Relaxed structures: TiCuAl4

In TiCuAl4, one Ti atom in 4 was replaced by V, Zr or Ta. All runs used one cell of 24 atoms, in which the atoms and the lattice relaxed.

TiCuAl4 (P4/nmm), relaxed in PBE (VASP):
{"group": "P4/nmm", "origin": 2, "cell": {"a": 4.02, "c": 13.559}, "sites": [["Al", "2a", 0.25, 0.75, 0], ["Al", "2b", 0.25, 0.75, 0.5], ["Al", "4f", 0.25, 0.75, 0.2797], ["Cu", "2c", 0.25, 0.25, 0.607], ["Ti", "2c", 0.25, 0.25, 0.14]]}

V substituting for Ti in TiCuAl4 (P4/nmm), 1 in 4, spin-polarized, relaxed in PBE (VASP):
{"group": "I4mm", "cell": {"a": 5.705, "c": 26.552}, "sites": [["Al", "8c", 0.239, 0.239, 0.4967], ["Al", "8c", 0.2475, 0.2475, 0.3633], ["Al", "8c", 0.2491, 0.2491, 0.639], ["Al", "8c", 0.2498, 0.2498, 0.2509], ["Cu", "2a", 0, 0, 0.1963], ["Cu", "2a", 0, 0, 0.6969], ["Cu", "4b", 0, 0.5, 0.3055], ["Ti", "2a", 0, 0, 0.9325], ["Ti", "4b", 0, 0.5, 0.0677], ["V", "2a", 0, 0, 0.4282]]}

Zr substituting for Ti in TiCuAl4 (P4/nmm), 1 in 4, relaxed in PBE (VASP):
{"group": "I4mm", "cell": {"a": 5.686, "c": 27.571}, "sites": [["Al", "8c", 0.2412, 0.2412, 0.0032], ["Al", "8c", 0.2479, 0.2479, 0.8571], ["Al", "8c", 0.2498, 0.2498, 0.1407], ["Al", "8c", 0.2499, 0.2499, 0.2491], ["Cu", "2a", 0, 0, 0.1964], ["Cu", "2a", 0, 0, 0.6964], ["Cu", "4b", 0, 0.5, 0.3015], ["Ti", "2a", 0, 0, 0.9286], ["Ti", "4b", 0, 0.5, 0.0719], ["Zr", "2a", 0, 0, 0.4314]]}

Ta substituting for Ti in TiCuAl4 (P4/nmm), 1 in 4, relaxed in PBE (VASP):
{"group": "I4mm", "cell": {"a": 5.681, "c": 27.151}, "sites": [["Al", "8c", 0.2471, 0.2471, 0.4996], ["Al", "8c", 0.2495, 0.2495, 0.6401], ["Al", "8c", 0.2496, 0.2496, 0.3602], ["Al", "8c", 0.2498, 0.2498, 0.2501], ["Cu", "2a", 0, 0, 0.1965], ["Cu", "2a", 0, 0, 0.697], ["Cu", "4b", 0, 0.5, 0.3034], ["Ta", "2a", 0, 0, 0.4293], ["Ti", "2a", 0, 0, 0.9305], ["Ti", "4b", 0, 0.5, 0.0702]]}
